Relaxed structures from a DFT study of Sb on Mo's site in MoS2 (P63/mmc)

They can include metastable forms and reference structures, such as a clean host or a free molecule. Learned potentials proposed many of the starting structures, and made any amorphous part.

A periodic cell (Mo17S36Sb, charge +1), relaxed in r2SCAN+rVV10:
54
Lattice="9.5196 0 0 4.7598 8.2442 0 0 0 12.4361" pbc="T T T"
S 1.691 0.807 1.522
S 7.829 0.847 1.535
S 4.748 0.913 1.522
S 9.487 3.814 1.525
S 7.975 6.433 1.501
S 11.085 6.412 1.51
S 3.187 3.675 1.557
S 6.356 3.664 1.556
S 4.762 6.433 1.556
Mo 3.235 1.842 3.105
Mo 6.253 1.822 3.107
Sb 9.576 1.871 3.105
Mo 4.778 4.599 3.105
Mo 11.139 4.643 3.105
Mo 7.904 4.688 3.105
Mo 6.434 7.241 3.103
Mo 12.62 7.246 3.102
Mo 9.524 7.331 3.104
S 1.693 0.805 4.686
S 7.829 0.846 4.674
S 4.748 0.91 4.687
S 3.187 3.675 4.654
S 6.357 3.663 4.654
S 9.488 3.812 4.686
S 4.763 6.433 4.652
S 7.975 6.433 4.708
S 11.086 6.411 4.698
S 3.172 1.831 7.772
S 6.345 1.83 7.771
S 9.518 1.831 7.77
S 4.758 4.578 7.771
S 7.931 4.578 7.772
S 11.105 4.578 7.771
S 6.344 7.327 7.774
S 9.52 7.329 7.774
S 12.691 7.328 7.771
Mo 1.589 0.919 9.325
Mo 4.763 0.921 9.325
Mo 7.935 0.919 9.324
Mo 3.175 3.667 9.325
Mo 6.348 3.666 9.325
Mo 9.522 3.667 9.324
Mo 4.762 6.415 9.324
Mo 7.936 6.415 9.324
Mo 11.11 6.415 9.325
S 3.171 1.832 10.879
S 6.346 1.831 10.879
S 9.518 1.831 10.879
S 4.758 4.58 10.878
S 7.931 4.579 10.875
S 11.105 4.579 10.877
S 6.344 7.327 10.876
S 9.52 7.328 10.876
S 12.691 7.328 10.878

A periodic cell (Mo17S36Sb, charge -1), relaxed in r2SCAN+rVV10:
54
Lattice="9.5196 0 0 4.7598 8.2442 0 0 0 12.4361" pbc="T T T"
S 1.696 0.837 1.532
S 4.779 0.912 1.508
S 9.508 3.804 1.532
S 7.967 6.435 1.537
S 11.11 6.435 1.514
S 7.866 0.876 1.558
S 3.171 3.665 1.566
S 6.356 3.679 1.567
S 4.776 6.408 1.567
Mo 3.264 1.812 3.108
Mo 6.271 1.825 3.108
Sb 9.585 1.871 3.11
Mo 4.761 4.578 3.108
Mo 7.918 4.659 3.108
Mo 11.132 4.666 3.107
Mo 6.404 7.273 3.108
Mo 9.539 7.342 3.108
Mo 12.654 7.266 3.108
S 3.171 3.665 4.649
S 6.356 3.679 4.648
S 1.7 0.835 4.685
S 4.779 0.911 4.708
S 7.865 0.873 4.661
S 9.509 3.803 4.685
S 4.776 6.407 4.65
S 7.967 6.435 4.679
S 11.11 6.434 4.702
S 3.185 1.839 7.771
S 6.359 1.838 7.77
S 9.531 1.839 7.771
S 4.771 4.586 7.77
S 7.944 4.586 7.772
S 11.118 4.587 7.771
S 6.357 7.334 7.772
S 9.532 7.336 7.772
S 12.705 7.336 7.77
Mo 1.602 0.926 9.326
Mo 4.775 0.927 9.327
Mo 7.949 0.926 9.326
Mo 3.188 3.674 9.326
Mo 6.361 3.674 9.327
Mo 9.534 3.675 9.327
Mo 4.774 6.421 9.326
Mo 7.948 6.422 9.327
Mo 11.122 6.423 9.326
S 3.184 1.839 10.882
S 6.359 1.838 10.883
S 9.532 1.839 10.882
S 4.771 4.586 10.883
S 7.943 4.587 10.881
S 11.118 4.588 10.882
S 6.357 7.335 10.881
S 9.532 7.335 10.881
S 12.705 7.337 10.882

A periodic cell (Mo17S36Sb, charge -1, atomic moments summing to 1.6 μB), relaxed in r2SCAN+rVV10:
54
Lattice="9.5196 0 0 4.7598 8.2442 0 0 0 12.4361" pbc="T T T"
S 1.724 0.821 1.496
S 7.808 0.84 1.494
S 4.767 0.917 1.525
S 9.51 3.831 1.499
S 7.974 6.436 1.528
S 11.105 6.422 1.525
S 3.186 3.674 1.562
S 6.368 3.672 1.565
S 4.776 6.431 1.568
Mo 3.244 1.832 3.108
Mo 6.277 1.825 3.108
Sb 9.562 1.86 3.11
Mo 4.776 4.591 3.108
Mo 11.139 4.643 3.108
Mo 7.929 4.668 3.108
Mo 6.426 7.277 3.108
Mo 9.536 7.339 3.108
Mo 12.646 7.27 3.108
S 6.368 3.671 4.65
S 4.776 6.43 4.649
S 1.727 0.819 4.721
S 7.808 0.839 4.723
S 4.768 0.915 4.691
S 3.186 3.673 4.654
S 9.51 3.83 4.719
S 7.975 6.435 4.688
S 11.105 6.42 4.691
S 3.186 1.84 7.772
S 6.359 1.839 7.771
S 9.531 1.84 7.77
S 4.772 4.588 7.769
S 7.944 4.587 7.772
S 11.119 4.587 7.771
S 6.357 7.334 7.773
S 9.532 7.337 7.772
S 12.706 7.336 7.771
Mo 1.602 0.926 9.326
Mo 4.776 0.927 9.327
Mo 7.949 0.926 9.326
Mo 3.189 3.675 9.326
Mo 6.36 3.674 9.326
Mo 9.535 3.674 9.327
Mo 4.774 6.421 9.327
Mo 7.948 6.423 9.326
Mo 11.123 6.422 9.326
S 3.185 1.839 10.882
S 6.36 1.839 10.882
S 9.532 1.839 10.883
S 4.772 4.587 10.884
S 7.943 4.586 10.88
S 11.119 4.587 10.88
S 6.358 7.335 10.88
S 9.533 7.335 10.881
S 12.705 7.335 10.882

A periodic cell (Mo17S36Sb, charge -3), relaxed in r2SCAN+rVV10:
54
Lattice="9.5196 0 0 4.7598 8.2442 0 0 0 12.4361" pbc="T T T"
S 7.774 0.823 1.434
S 1.739 0.841 1.484
S 4.78 0.918 1.513
S 9.533 3.835 1.49
S 7.964 6.434 1.549
S 11.116 6.44 1.523
S 3.171 3.666 1.565
S 6.368 3.677 1.569
S 4.78 6.424 1.574
Mo 3.259 1.81 3.109
Mo 6.287 1.823 3.105
Sb 9.484 1.804 3.111
Mo 4.764 4.58 3.108
Mo 7.946 4.645 3.106
Mo 11.126 4.662 3.106
Mo 6.406 7.304 3.109
Mo 9.543 7.347 3.108
Mo 12.659 7.284 3.111
S 3.172 3.665 4.65
S 6.371 3.676 4.642
S 4.78 6.421 4.647
S 1.743 0.839 4.733
S 4.786 0.915 4.701
S 9.533 3.832 4.726
S 7.965 6.432 4.667
S 11.115 6.433 4.693
S 7.775 0.823 4.782
S 3.187 1.839 7.771
S 6.36 1.839 7.766
S 9.529 1.842 7.765
S 4.774 4.593 7.761
S 7.946 4.588 7.772
S 11.12 4.587 7.771
S 6.355 7.331 7.77
S 9.535 7.341 7.769
S 12.71 7.342 7.766
Mo 1.597 0.927 9.324
Mo 4.779 0.933 9.331
Mo 7.95 0.926 9.326
Mo 3.192 3.675 9.326
Mo 6.36 3.67 9.322
Mo 9.535 3.67 9.33
Mo 4.772 6.423 9.332
Mo 7.952 6.427 9.327
Mo 11.13 6.425 9.323
S 3.184 1.84 10.885
S 6.366 1.84 10.888
S 9.533 1.836 10.889
S 4.779 4.587 10.893
S 7.94 4.587 10.881
S 11.121 4.589 10.881
S 6.358 7.336 10.882
S 9.537 7.336 10.884
S 12.707 7.337 10.886

A periodic cell (Mo17S36Sb, charge -2, atomic moments summing to 0.7 μB), relaxed in r2SCAN+rVV10:
54
Lattice="9.5196 0 0 4.7598 8.2442 0 0 0 12.4361" pbc="T T T"
S 1.714 0.835 1.491
S 7.814 0.846 1.484
S 4.774 0.912 1.5
S 9.516 3.826 1.49
S 7.958 6.432 1.534
S 11.106 6.435 1.508
S 3.164 3.662 1.556
S 6.355 3.675 1.557
S 4.771 6.413 1.559
Mo 3.255 1.808 3.097
Mo 6.273 1.823 3.096
Sb 9.532 1.848 3.095
Mo 4.755 4.576 3.098
Mo 7.925 4.648 3.096
Mo 11.122 4.662 3.097
Mo 6.397 7.287 3.098
Mo 9.535 7.343 3.097
Mo 12.651 7.272 3.098
S 3.164 3.662 4.639
S 6.356 3.675 4.636
S 4.771 6.412 4.638
S 1.716 0.835 4.702
S 7.816 0.845 4.709
S 4.776 0.911 4.694
S 9.515 3.821 4.702
S 7.958 6.43 4.661
S 11.106 6.433 4.687
S 3.187 1.84 7.766
S 6.36 1.839 7.766
S 9.532 1.842 7.765
S 4.772 4.589 7.762
S 7.945 4.587 7.767
S 11.119 4.588 7.766
S 6.357 7.334 7.767
S 9.533 7.338 7.767
S 12.707 7.338 7.765
Mo 1.602 0.926 9.321
Mo 4.777 0.928 9.324
Mo 7.95 0.927 9.322
Mo 3.191 3.675 9.322
Mo 6.36 3.674 9.321
Mo 9.535 3.675 9.324
Mo 4.774 6.421 9.324
Mo 7.949 6.423 9.323
Mo 11.124 6.424 9.322
S 3.185 1.839 10.88
S 6.362 1.839 10.881
S 9.534 1.839 10.88
S 4.774 4.587 10.883
S 7.942 4.587 10.878
S 11.12 4.589 10.879
S 6.358 7.336 10.878
S 9.534 7.336 10.88
S 12.706 7.337 10.88

A periodic cell (Mo17S36Sb, atomic moments summing to 0.9 μB), relaxed in r2SCAN+rVV10:
54
Lattice="9.5196 0 0 4.7598 8.2442 0 0 0 12.4361" pbc="T T T"
S 1.681 0.816 1.525
S 4.749 0.908 1.517
S 9.481 3.803 1.525
S 7.961 6.431 1.514
S 11.085 6.415 1.518
S 7.84 0.861 1.554
S 3.169 3.667 1.561
S 6.345 3.667 1.562
S 4.757 6.418 1.565
Mo 3.235 1.826 3.107
Mo 6.25 1.817 3.107
Sb 9.589 1.882 3.11
Mo 4.759 4.583 3.106
Mo 11.127 4.641 3.107
Mo 7.896 4.675 3.107
Mo 6.413 7.251 3.107
Mo 9.516 7.331 3.107
Mo 12.624 7.256 3.107
S 4.757 6.417 4.649
S 1.684 0.813 4.69
S 4.749 0.907 4.696
S 7.839 0.859 4.662
S 3.17 3.667 4.653
S 6.345 3.666 4.65
S 9.481 3.804 4.69
S 7.961 6.431 4.699
S 11.085 6.414 4.696
S 3.172 1.831 7.769
S 6.346 1.831 7.768
S 9.519 1.831 7.768
S 4.758 4.579 7.768
S 7.931 4.579 7.77
S 11.105 4.579 7.769
S 6.344 7.327 7.771
S 9.52 7.329 7.771
S 12.692 7.329 7.768
Mo 1.589 0.919 9.323
Mo 4.762 0.92 9.323
Mo 7.935 0.919 9.323
Mo 3.175 3.667 9.323
Mo 6.348 3.666 9.323
Mo 9.522 3.667 9.323
Mo 4.761 6.414 9.323
Mo 7.935 6.415 9.323
Mo 11.109 6.415 9.323
S 3.171 1.832 10.878
S 6.346 1.831 10.878
S 9.518 1.831 10.878
S 4.758 4.579 10.878
S 7.931 4.579 10.876
S 11.105 4.58 10.877
S 6.344 7.328 10.876
S 9.52 7.329 10.876
S 12.691 7.329 10.878

A periodic cell (Mo37S76Sb, charge +1), relaxed in r2SCAN+rVV10:
114
Lattice="-11.1062 -8.2442 0 1.5866 -13.7404 0 -3.1732 -5.4962 12.4361" pbc="T T T"
S -9.547 -18.166 1.536
S -1.639 -15.602 1.532
S -7.927 -15.527 1.539
S -9.519 -12.804 1.548
S -6.343 -12.834 1.545
S -3.222 -12.841 1.538
S -7.87 -10.123 1.538
S -9.391 -7.428 1.536
S -6.29 -7.347 1.542
S -3.161 -7.324 1.547
S -0.013 -7.25 1.543
S -4.765 -4.59 1.55
S -6.345 -18.325 1.556
S -4.77 -15.588 1.554
S -0.1 -12.878 1.564
S -11.11 -10.058 1.569
S -4.736 -10.081 1.554
S -1.583 -10.075 1.571
S -1.592 -4.558 1.552
Mo -6.233 -20.16 3.109
Sb -9.453 -20.108 3.108
Mo -4.77 -17.42 3.108
Mo -7.886 -17.317 3.106
Mo -3.195 -14.662 3.107
Mo -0.084 -14.737 3.102
Mo -9.517 -14.622 3.106
Mo -6.345 -14.649 3.108
Mo -11.104 -11.884 3.105
Mo -7.912 -11.926 3.107
Mo -4.774 -11.917 3.109
Mo -1.699 -11.92 3.113
Mo -9.426 -9.246 3.104
Mo -6.321 -9.175 3.109
Mo -3.156 -9.153 3.11
Mo -0.034 -9.036 3.11
Mo -4.733 -6.413 3.108
Mo -1.599 -6.378 3.107
Mo -3.191 -3.666 3.107
S -11.112 -10.06 4.642
S -1.58 -10.074 4.647
S -7.806 -21.17 4.677
S -6.347 -18.322 4.66
S -3.178 -18.329 4.666
S -9.545 -18.164 4.682
S -4.77 -15.587 4.661
S -1.638 -15.602 4.68
S -11.12 -15.491 4.673
S -7.927 -15.524 4.676
S -0.099 -12.881 4.651
S -9.52 -12.802 4.665
S -6.344 -12.833 4.67
S -3.222 -12.842 4.679
S -7.873 -10.122 4.676
S -4.739 -10.079 4.664
S -6.292 -7.345 4.675
S -3.161 -7.322 4.67
S -1.593 -4.555 4.661
S -11.106 -22.902 7.77
S -9.519 -20.153 7.77
S -6.345 -20.152 7.771
S -11.105 -17.403 7.771
S -7.933 -17.404 7.771
S -4.759 -17.405 7.773
S -1.586 -17.405 7.774
S -12.693 -14.655 7.775
S -9.518 -14.656 7.774
S -6.344 -14.656 7.774
S -3.172 -14.655 7.774
S -11.106 -11.907 7.772
S -7.931 -11.908 7.773
S -4.757 -11.908 7.773
S -1.586 -11.908 7.77
S -9.518 -9.161 7.771
S -6.346 -9.158 7.771
S -3.171 -9.16 7.773
S -4.759 -6.411 7.774
Mo -9.52 -23.816 9.327
Mo -11.107 -21.07 9.325
Mo -7.934 -21.069 9.326
Mo -12.693 -18.321 9.327
Mo -9.52 -18.322 9.325
Mo -6.347 -18.322 9.326
Mo -3.174 -18.321 9.329
Mo -11.107 -15.573 9.326
Mo -7.932 -15.573 9.327
Mo -4.759 -15.573 9.327
Mo -1.587 -15.573 9.328
Mo -12.692 -12.824 9.329
Mo -9.518 -12.824 9.327
Mo -6.345 -12.824 9.327
Mo -3.172 -12.823 9.327
Mo -7.931 -10.076 9.327
Mo -4.76 -10.076 9.326
Mo -6.346 -7.328 9.327
Mo -3.173 -7.328 9.328
S -11.105 -22.898 10.882
S -7.932 -22.9 10.88
S -12.691 -20.152 10.881
S -9.52 -20.153 10.88
S -6.346 -20.151 10.88
S -11.106 -17.404 10.88
S -7.933 -17.404 10.881
S -4.761 -17.403 10.884
S -1.586 -17.402 10.883
S -12.69 -14.655 10.883
S -9.519 -14.655 10.88
S -6.345 -14.655 10.882
S -3.173 -14.654 10.883
S -11.104 -11.907 10.882
S -7.931 -11.906 10.881
S -4.759 -11.906 10.882
S -6.345 -9.158 10.881
S -3.173 -9.157 10.881
S -4.761 -6.41 10.885

A periodic cell (Mo37S76Sb, charge -1), relaxed in r2SCAN+rVV10:
114
Lattice="-11.1062 -8.2442 0 1.5866 -13.7404 0 -3.1732 -5.4962 12.4361" pbc="T T T"
S -9.533 -18.169 1.546
S -1.642 -15.614 1.536
S -7.929 -15.516 1.536
S -6.348 -12.83 1.543
S -3.23 -12.85 1.537
S -7.885 -10.119 1.537
S -9.393 -7.416 1.547
S -6.29 -7.353 1.539
S -0.014 -7.258 1.539
S -6.349 -18.323 1.566
S -4.778 -15.587 1.554
S -0.119 -12.893 1.562
S -9.521 -12.805 1.554
S -11.115 -10.077 1.57
S -4.746 -10.088 1.554
S -1.588 -10.077 1.569
S -3.155 -7.329 1.551
S -4.772 -4.601 1.552
S -1.603 -4.561 1.552
Mo -6.239 -20.168 3.109
Sb -9.488 -20.135 3.109
Mo -4.767 -17.416 3.109
Mo -7.894 -17.307 3.108
Mo -3.202 -14.672 3.109
Mo -0.075 -14.74 3.109
Mo -9.523 -14.624 3.109
Mo -6.354 -14.64 3.109
Mo -11.116 -11.901 3.109
Mo -7.909 -11.918 3.109
Mo -4.777 -11.928 3.109
Mo -1.695 -11.928 3.108
Mo -9.453 -9.254 3.109
Mo -6.323 -9.178 3.109
Mo -3.166 -9.161 3.109
Mo -0.046 -9.05 3.109
Mo -4.736 -6.435 3.109
Mo -1.586 -6.377 3.109
Mo -3.206 -3.675 3.109
S -11.115 -10.077 4.649
S -1.588 -10.078 4.648
S -7.806 -21.156 4.671
S -6.349 -18.323 4.652
S -3.186 -18.342 4.666
S -9.533 -18.169 4.671
S -4.778 -15.587 4.663
S -1.642 -15.614 4.682
S -11.12 -15.503 4.678
S -7.929 -15.517 4.681
S -3.23 -12.85 4.68
S -0.12 -12.893 4.656
S -9.521 -12.805 4.664
S -6.348 -12.83 4.675
S -7.885 -10.119 4.681
S -4.746 -10.089 4.663
S -6.29 -7.354 4.678
S -3.155 -7.329 4.666
S -1.603 -4.561 4.667
S -11.106 -22.901 7.77
S -9.518 -20.152 7.766
S -6.343 -20.151 7.769
S -11.106 -17.401 7.768
S -7.931 -17.402 7.768
S -4.757 -17.404 7.772
S -1.585 -17.404 7.775
S -12.693 -14.654 7.774
S -9.519 -14.654 7.771
S -6.344 -14.655 7.772
S -3.172 -14.656 7.772
S -11.106 -11.908 7.773
S -7.933 -11.909 7.772
S -4.76 -11.907 7.771
S -1.587 -11.907 7.768
S -9.518 -9.161 7.769
S -6.345 -9.159 7.77
S -3.173 -9.158 7.77
S -4.757 -6.41 7.773
Mo -9.519 -23.816 9.327
Mo -11.106 -21.068 9.324
Mo -7.932 -21.069 9.324
Mo -12.693 -18.32 9.325
Mo -9.519 -18.32 9.322
Mo -6.346 -18.32 9.326
Mo -3.173 -18.321 9.331
Mo -11.105 -15.572 9.327
Mo -7.932 -15.572 9.326
Mo -4.759 -15.572 9.329
Mo -1.586 -15.572 9.33
Mo -12.692 -12.824 9.331
Mo -9.519 -12.824 9.329
Mo -6.346 -12.824 9.328
Mo -3.173 -12.824 9.327
Mo -7.932 -10.077 9.326
Mo -4.76 -10.076 9.326
Mo -6.346 -7.329 9.327
Mo -3.173 -7.328 9.329
S -11.104 -22.897 10.883
S -7.931 -22.899 10.882
S -12.691 -20.151 10.881
S -9.518 -20.151 10.879
S -6.346 -20.151 10.881
S -11.105 -17.405 10.88
S -7.933 -17.404 10.88
S -4.76 -17.404 10.885
S -1.585 -17.403 10.887
S -12.691 -14.657 10.886
S -9.518 -14.656 10.884
S -6.346 -14.655 10.884
S -3.173 -14.654 10.886
S -11.104 -11.906 10.886
S -7.931 -11.907 10.884
S -4.759 -11.906 10.883
S -6.346 -9.16 10.883
S -3.172 -9.16 10.883
S -4.76 -6.413 10.886

A periodic cell (Mo37S76Sb, charge -2, atomic moments summing to 0.7 μB), relaxed in r2SCAN+rVV10:
114
Lattice="-11.1062 -8.2442 0 1.5866 -13.7404 0 -3.1732 -5.4962 12.4361" pbc="T T T"
S -9.53 -18.147 1.507
S -1.648 -15.616 1.537
S -7.939 -15.516 1.537
S -3.234 -12.854 1.537
S -0.159 -12.917 1.511
S -9.528 -12.799 1.548
S -6.355 -12.83 1.54
S -7.894 -10.113 1.538
S -4.746 -10.093 1.549
S -9.375 -7.421 1.508
S -6.295 -7.358 1.538
S -3.157 -7.334 1.549
S -0.016 -7.266 1.539
S -1.606 -4.563 1.55
S -6.366 -18.333 1.566
S -4.789 -15.593 1.55
S -11.119 -10.069 1.566
S -1.584 -10.085 1.566
S -4.782 -4.606 1.55
Sb -9.524 -20.152 3.105
Mo -6.252 -20.179 3.106
Mo -4.779 -17.422 3.106
Mo -7.911 -17.311 3.105
Mo -3.215 -14.678 3.106
Mo -0.079 -14.736 3.106
Mo -9.531 -14.619 3.106
Mo -6.362 -14.641 3.106
Mo -11.121 -11.898 3.106
Mo -7.917 -11.917 3.105
Mo -4.783 -11.929 3.105
Mo -1.694 -11.934 3.105
Mo -9.462 -9.24 3.106
Mo -6.322 -9.182 3.105
Mo -3.167 -9.167 3.105
Mo -0.04 -9.062 3.105
Mo -4.74 -6.439 3.106
Mo -1.589 -6.381 3.106
Mo -3.213 -3.68 3.106
S -6.365 -18.332 4.645
S -11.119 -10.069 4.646
S -1.584 -10.085 4.644
S -7.789 -21.161 4.703
S -3.195 -18.346 4.662
S -9.53 -18.148 4.704
S -4.789 -15.593 4.661
S -1.648 -15.616 4.674
S -11.122 -15.511 4.672
S -7.939 -15.517 4.674
S -3.234 -12.854 4.673
S -0.159 -12.917 4.699
S -9.528 -12.8 4.663
S -6.355 -12.83 4.671
S -7.893 -10.113 4.674
S -4.746 -10.093 4.662
S -6.296 -7.359 4.673
S -3.157 -7.335 4.662
S -1.607 -4.563 4.662
S -11.106 -22.901 7.768
S -9.519 -20.151 7.763
S -6.343 -20.15 7.767
S -11.107 -17.402 7.767
S -7.93 -17.403 7.766
S -4.757 -17.403 7.769
S -1.585 -17.404 7.772
S -12.693 -14.654 7.771
S -9.52 -14.655 7.768
S -6.344 -14.655 7.769
S -3.171 -14.656 7.769
S -11.106 -11.908 7.769
S -7.933 -11.909 7.769
S -4.759 -11.907 7.769
S -1.587 -11.907 7.767
S -9.519 -9.161 7.766
S -6.345 -9.159 7.768
S -3.173 -9.158 7.767
S -4.758 -6.41 7.771
Mo -9.518 -23.816 9.325
Mo -11.106 -21.068 9.322
Mo -7.932 -21.069 9.321
Mo -12.693 -18.321 9.324
Mo -9.52 -18.32 9.321
Mo -6.345 -18.319 9.326
Mo -3.173 -18.321 9.329
Mo -11.106 -15.572 9.325
Mo -7.933 -15.572 9.324
Mo -4.759 -15.572 9.326
Mo -1.586 -15.572 9.328
Mo -12.692 -12.824 9.329
Mo -9.52 -12.825 9.327
Mo -6.346 -12.825 9.326
Mo -3.173 -12.824 9.325
Mo -7.933 -10.076 9.324
Mo -4.759 -10.076 9.325
Mo -6.346 -7.328 9.326
Mo -3.173 -7.329 9.326
S -11.103 -22.898 10.882
S -7.931 -22.898 10.882
S -12.691 -20.152 10.882
S -9.517 -20.151 10.878
S -6.346 -20.152 10.881
S -11.105 -17.405 10.88
S -7.934 -17.403 10.88
S -4.76 -17.402 10.884
S -1.585 -17.403 10.887
S -12.692 -14.657 10.884
S -9.518 -14.656 10.883
S -6.346 -14.656 10.883
S -3.173 -14.654 10.884
S -11.104 -11.906 10.884
S -7.931 -11.907 10.882
S -4.759 -11.907 10.882
S -6.346 -9.16 10.882
S -3.172 -9.16 10.883
S -4.759 -6.413 10.885

A periodic cell (Mo37S76Sb, atomic moments summing to 0.9 μB), relaxed in r2SCAN+rVV10:
114
Lattice="-11.1062 -8.2442 0 1.5866 -13.7404 0 -3.1732 -5.4962 12.4361" pbc="T T T"
S -9.557 -18.192 1.546
S -1.654 -15.607 1.534
S -7.941 -15.538 1.539
S -6.363 -12.84 1.544
S -3.248 -12.85 1.536
S -7.877 -10.128 1.536
S -9.372 -7.43 1.536
S -6.29 -7.35 1.54
S -3.16 -7.327 1.549
S -0.023 -7.259 1.54
S -1.601 -4.556 1.549
S -6.345 -18.322 1.561
S -4.788 -15.588 1.552
S -0.137 -12.876 1.563
S -9.535 -12.81 1.551
S -11.118 -10.053 1.576
S -4.75 -10.091 1.552
S -1.601 -10.076 1.57
S -4.77 -4.597 1.552
Mo -6.239 -20.159 3.11
Sb -9.458 -20.133 3.112
Mo -4.766 -17.415 3.11
Mo -7.894 -17.333 3.11
Mo -6.368 -14.652 3.11
Mo -3.215 -14.671 3.11
Mo -0.109 -14.733 3.11
Mo -9.531 -14.632 3.11
Mo -11.121 -11.895 3.11
Mo -7.929 -11.928 3.11
Mo -4.793 -11.931 3.11
Mo -1.717 -11.924 3.11
Mo -9.422 -9.25 3.11
Mo -6.321 -9.181 3.11
Mo -3.175 -9.158 3.11
Mo -0.052 -9.053 3.11
Mo -4.737 -6.429 3.11
Mo -1.596 -6.374 3.11
Mo -3.2 -3.671 3.11
S -11.118 -10.053 4.644
S -1.601 -10.075 4.65
S -7.784 -21.171 4.686
S -6.344 -18.322 4.659
S -3.183 -18.338 4.668
S -9.557 -18.191 4.675
S -4.788 -15.588 4.668
S -1.655 -15.607 4.686
S -11.13 -15.503 4.68
S -7.941 -15.537 4.68
S -0.139 -12.876 4.659
S -9.535 -12.81 4.668
S -6.363 -12.84 4.675
S -3.248 -12.85 4.684
S -7.877 -10.128 4.684
S -4.75 -10.091 4.667
S -6.289 -7.35 4.679
S -3.16 -7.327 4.67
S -1.601 -4.556 4.671
S -11.107 -22.902 7.772
S -9.519 -20.153 7.767
S -6.343 -20.152 7.77
S -11.107 -17.402 7.768
S -7.931 -17.403 7.769
S -4.757 -17.404 7.774
S -1.586 -17.404 7.777
S -12.693 -14.654 7.774
S -9.519 -14.654 7.772
S -6.344 -14.656 7.773
S -3.172 -14.657 7.775
S -11.106 -11.907 7.774
S -7.932 -11.908 7.773
S -4.76 -11.907 7.773
S -1.588 -11.908 7.77
S -9.518 -9.162 7.77
S -6.345 -9.159 7.772
S -3.173 -9.158 7.772
S -4.758 -6.41 7.775
Mo -9.519 -23.815 9.328
Mo -11.106 -21.068 9.325
Mo -7.932 -21.068 9.323
Mo -12.692 -18.319 9.325
Mo -9.519 -18.32 9.322
Mo -6.346 -18.32 9.326
Mo -3.173 -18.32 9.332
Mo -11.105 -15.571 9.326
Mo -7.932 -15.572 9.326
Mo -4.759 -15.572 9.33
Mo -1.586 -15.571 9.332
Mo -12.691 -12.823 9.331
Mo -9.518 -12.823 9.328
Mo -6.346 -12.824 9.328
Mo -3.172 -12.823 9.328
Mo -7.932 -10.075 9.327
Mo -4.759 -10.075 9.328
Mo -6.345 -7.327 9.327
Mo -3.172 -7.327 9.329
S -11.104 -22.898 10.884
S -7.931 -22.899 10.881
S -12.691 -20.151 10.881
S -9.518 -20.152 10.878
S -6.347 -20.152 10.88
S -11.105 -17.405 10.879
S -7.934 -17.404 10.88
S -4.762 -17.404 10.886
S -1.585 -17.404 10.888
S -12.69 -14.657 10.885
S -9.518 -14.656 10.882
S -6.347 -14.656 10.884
S -3.173 -14.654 10.886
S -11.103 -11.906 10.885
S -7.931 -11.907 10.883
S -4.76 -11.907 10.883
S -6.346 -9.159 10.882
S -3.172 -9.159 10.883
S -4.76 -6.413 10.886

A periodic cell (Mo17S36Sb, net moment 1 μB), relaxed in HSE06:
54
Lattice="9.5196 0 0 4.7598 8.2442 0 0 0 12.4361" pbc="T T T"
S 4.747 0.906 1.537
S 7.962 6.43 1.528
S 11.082 6.413 1.538
S 1.681 0.817 1.551
S 7.835 0.859 1.58
S 3.173 3.669 1.581
S 6.343 3.666 1.583
S 9.48 3.798 1.552
S 4.755 6.418 1.587
Mo 3.238 1.829 3.107
Mo 6.247 1.82 3.107
Sb 9.586 1.877 3.109
Mo 4.757 4.582 3.106
Mo 11.131 4.642 3.107
Mo 7.89 4.679 3.107
Mo 6.417 7.245 3.106
Mo 9.511 7.328 3.106
Mo 12.622 7.253 3.106
S 7.835 0.858 4.635
S 3.173 3.669 4.632
S 6.343 3.666 4.629
S 4.756 6.417 4.627
S 1.682 0.815 4.663
S 4.747 0.905 4.676
S 9.48 3.798 4.663
S 7.962 6.43 4.684
S 11.082 6.412 4.675
S 3.173 1.832 7.79
S 6.346 1.832 7.79
S 9.519 1.832 7.79
S 4.759 4.58 7.79
S 7.932 4.58 7.79
S 11.106 4.58 7.79
S 6.345 7.328 7.791
S 9.52 7.33 7.791
S 12.693 7.329 7.789
Mo 1.59 0.92 9.324
Mo 4.764 0.921 9.324
Mo 7.937 0.92 9.323
Mo 3.176 3.668 9.323
Mo 6.35 3.668 9.324
Mo 9.523 3.668 9.323
Mo 4.763 6.416 9.323
Mo 7.937 6.416 9.323
Mo 11.11 6.416 9.323
S 3.172 1.833 10.858
S 6.347 1.832 10.858
S 9.519 1.832 10.857
S 4.759 4.58 10.857
S 7.932 4.58 10.856
S 11.106 4.58 10.857
S 6.345 7.329 10.857
S 9.521 7.329 10.856
S 12.692 7.329 10.857

A periodic cell (Mo17S36Sb, charge -1), relaxed in HSE06:
54
Lattice="9.5196 0 0 4.7598 8.2442 0 0 0 12.4361" pbc="T T T"
S 4.777 0.911 1.531
S 11.109 6.433 1.536
S 1.692 0.837 1.559
S 7.866 0.875 1.583
S 3.173 3.666 1.588
S 6.354 3.681 1.588
S 9.507 3.799 1.558
S 4.776 6.405 1.588
S 7.968 6.435 1.558
Mo 3.263 1.815 3.108
Mo 6.27 1.831 3.108
Sb 9.579 1.869 3.109
Mo 4.759 4.576 3.108
Mo 7.913 4.659 3.108
Mo 11.134 4.664 3.108
Mo 6.402 7.267 3.108
Mo 9.539 7.341 3.108
Mo 12.658 7.262 3.108
S 7.866 0.873 4.635
S 3.172 3.666 4.628
S 6.354 3.681 4.627
S 4.776 6.404 4.629
S 1.694 0.836 4.658
S 4.777 0.91 4.685
S 9.507 3.798 4.659
S 7.968 6.435 4.658
S 11.109 6.433 4.679
S 3.186 1.839 7.792
S 6.36 1.839 7.792
S 9.532 1.84 7.792
S 4.772 4.587 7.791
S 7.946 4.587 7.792
S 11.119 4.588 7.792
S 6.358 7.335 7.792
S 9.533 7.337 7.793
S 12.706 7.337 7.791
Mo 1.603 0.927 9.326
Mo 4.777 0.927 9.327
Mo 7.95 0.927 9.326
Mo 3.189 3.675 9.327
Mo 6.362 3.675 9.327
Mo 9.536 3.676 9.327
Mo 4.776 6.423 9.326
Mo 7.949 6.423 9.327
Mo 11.123 6.424 9.326
S 3.185 1.839 10.862
S 6.36 1.839 10.862
S 9.533 1.839 10.861
S 4.772 4.587 10.862
S 7.945 4.588 10.861
S 11.119 4.588 10.861
S 6.359 7.336 10.861
S 9.533 7.336 10.861
S 12.706 7.337 10.861
